Crystal record: Cs2NaCuO2 (C2/m)

This crystal was modelled from Cs2AgCuO2 (C2/m; itself made from CsCuO by substitution) by replacing Ag by Na.

How was it computed?
PBEsol: plane-wave DFT (our DFT code), gave the structure
HSE06: hybrid DFT (our DFT code), at the PBEsol geometry
MACE-MPA-0: machine-learned potential, relaxed for itself

Computing times, on virtual CPUs of a shared Intel Xeon (Granite Rapids) server
Method | k-points | One run
PBEsol (our DFT code) | 7×7×7 | 1.9 min on 1 CPU
HSE06 (our DFT code) | 4×4×4 | 6.4 min on 1 CPU
MACE-MPA-0 | n/a | under 1 s on 1 CPU
One run is the wall time to compute the 6-atom cell from scratch, at fixed geometry with those k-points, plus any analysis of its bands, orbitals and charges, which differs between methods.

The cell's proportions changed by 49% as it relaxed.

Where are the atoms?
The crystal is monoclinic, C2/m (No. 12), with a = 12.972 Å, b = 5.239 Å, c = 5.659 Å, β = 112.7°. Its sites are O 4i (0.6156, 0, 0.301); Cu 2b (0, 1/2, 0); Na 2d (0, 1/2, 1/2); Cs 4i (0.1964, 0, 0.224). Cs has 3 O at 2.85 to 2.92 Å.

What does the calculation predict?
Property | Method and value
Band gap (eV) | PBEsol gives 1.02, HSE06 gives 2.44
Formation energy (eV/atom) | PBEsol gives −1.031, MACE-MPA-0 gives −1.099
Volume per atom (Å³) | PBEsol gives 29.58, MACE-MPA-0 gives 30.89
Bulk modulus (GPa) | PBEsol gives 11, MACE-MPA-0 gives 15
Harmonic-mean electron mass (m_e) | PBEsol gives 0.845
Shear modulus (GPa) | PBEsol gives 5, MACE-MPA-0 gives 6
Debye temperature from elasticity (K) | PBEsol gives 123, MACE-MPA-0 gives 135

In PBEsol the gap is nearly direct; the valence edge is mainly O p and Cu d. Local-orbital PBE in the program SIESTA has no result, as it relaxes the crystal to another structure. r2SCAN in our DFT code has no result, as it relaxes the crystal to another structure.

What is known of its stability?
At 0 K, PBEsol finds no imaginary vibration at the zone centre.